Relaxed structures: MoSeTe

In MoSeTe, every Mo atom was replaced by V, W or Re. Each began in the structure of MoSeTe, and the atoms and the lattice relaxed within its symmetry.

VSeTe (P-3m1), held on the lattice of MoSeTe, spin-polarized, relaxed in rev-vdW-DF2 (VASP):
{"group": "P-3m1", "cell": {"a": 3.419, "c": 13.57}, "sites": [["Se", "2d", "1/3", "2/3", 0.6172], ["Te", "2d", "1/3", "2/3", 0.8646], ["V", "2d", "1/3", "2/3", 0.2721]]}
